Relaxed structures: Si2GeSn

In Si2GeSn, every Si atom was replaced by Ti, Zr, Ta or Pb. Each began in the structure of Si2GeSn, and the atoms and the lattice relaxed within its symmetry.

Si2GeSn (P3m1), unstable to distortion according to a learned potential, relaxed in PBE (VASP):
{"group": "P3m1", "cell": {"a": 4.063, "c": 13.72}, "sites": [["Ge", "1a", 0, 0, 0.4213], ["Ge", "1c", "2/3", "1/3", 0.6534], ["Si", "1a", 0, 0, 0.5983], ["Si", "1a", 0, 0, 0.8817], ["Si", "1b", "1/3", "2/3", 0.3657], ["Si", "1c", "2/3", "1/3", 0.8323], ["Sn", "1a", 0, 0, 0.0718], ["Sn", "1b", "1/3", "2/3", 0.1754]]}

Pb2GeSn (P3m1), unstable to distortion according to a learned potential, relaxed in PBE (VASP):
{"group": "P3m1", "cell": {"a": 4.67, "c": 15.553}, "sites": [["Ge", "1a", 0, 0, 0.4114], ["Ge", "1c", "2/3", "1/3", 0.6467], ["Pb", "1a", 0, 0, 0.5901], ["Pb", "1a", 0, 0, 0.9095], ["Pb", "1b", "1/3", "2/3", 0.3556], ["Pb", "1c", "2/3", "1/3", 0.827], ["Sn", "1a", 0, 0, 0.0982], ["Sn", "1b", "1/3", "2/3", 0.1616]]}
